Relaxed structures: NaMoS3

Hydrostatic pressure was applied to NaMoS3. The atoms and the lattice relaxed at each pressure.

NaMoS3 (Pm-3m), at 1.5 GPa, relaxed in LDA (VASP):
{"group": "Pm-3m", "cell": {"a": 4.636}, "sites": [["Mo", "1a", 0, 0, 0], ["Na", "1b", 0.5, 0.5, 0.5], ["S", "3d", 0, 0, 0.5]]}

NaMoS3 (Pm-3m), at 3 GPa, relaxed in LDA (VASP):
{"group": "Pm-3m", "cell": {"a": 4.614}, "sites": [["Mo", "1a", 0, 0, 0], ["Na", "1b", 0.5, 0.5, 0.5], ["S", "3d", 0, 0, 0.5]]}

NaMoS3 (Pm-3m), at 6 GPa, relaxed in LDA (VASP):
{"group": "Pm-3m", "cell": {"a": 4.575}, "sites": [["Mo", "1a", 0, 0, 0], ["Na", "1b", 0.5, 0.5, 0.5], ["S", "3d", 0, 0, 0.5]]}
